Relaxed structures: Na2MnCl4

A uniaxial stress strained Na2MnCl4 along [001]. Positive strain is tensile. The atoms and the rest of the lattice relaxed, so that the only stress is the imposed one.

Na2MnCl4 (Pbam), -3% uniaxial strain along [001], spin-polarized, relaxed in PBE (VASP):
{"group": "Pbam", "cell": {"a": 6.987, "b": 12.233, "c": 3.756}, "sites": [["Cl", "4g", 0.1174, 0.1947, 0], ["Cl", "4h", 0.241, 0.9585, 0.5], ["Mn", "2a", 0, 0, 0], ["Na", "4h", 0.0852, 0.6793, 0.5]]}

Na2MnCl4 (Pbam), -1.5% uniaxial strain along [001], spin-polarized, relaxed in PBE (VASP):
{"group": "Pbam", "cell": {"a": 6.976, "b": 12.142, "c": 3.814}, "sites": [["Cl", "4g", 0.1186, 0.1951, 0], ["Cl", "4h", 0.2395, 0.9578, 0.5], ["Mn", "2a", 0, 0, 0], ["Na", "4h", 0.0855, 0.68, 0.5]]}

Na2MnCl4 (Pbam), +1.5% uniaxial strain along [001], spin-polarized, relaxed in PBE (VASP):
{"group": "Pbam", "cell": {"a": 6.959, "b": 11.948, "c": 3.93}, "sites": [["Cl", "4g", 0.1206, 0.1958, 0], ["Cl", "4h", 0.2368, 0.9563, 0.5], ["Mn", "2a", 0, 0, 0], ["Na", "4h", 0.0865, 0.6813, 0.5]]}

Na2MnCl4 (Pbam), +3% uniaxial strain along [001], spin-polarized, relaxed in PBE (VASP):
{"group": "Pbam", "cell": {"a": 6.953, "b": 11.849, "c": 3.988}, "sites": [["Cl", "4g", 0.1216, 0.1961, 0], ["Cl", "4h", 0.2356, 0.9554, 0.5], ["Mn", "2a", 0, 0, 0], ["Na", "4h", 0.0871, 0.6819, 0.5]]}

Na2MnCl4 (Pbam), +3% uniaxial strain along [001], other dimensions held, spin-polarized, relaxed in PBE (VASP):
{"group": "Pbam", "cell": {"a": 6.967, "b": 12.046, "c": 3.988}, "sites": [["Cl", "4g", 0.1213, 0.1942, 0], ["Cl", "4h", 0.2354, 0.9562, 0.5], ["Mn", "2a", 0, 0, 0], ["Na", "4h", 0.0856, 0.6814, 0.5]]}
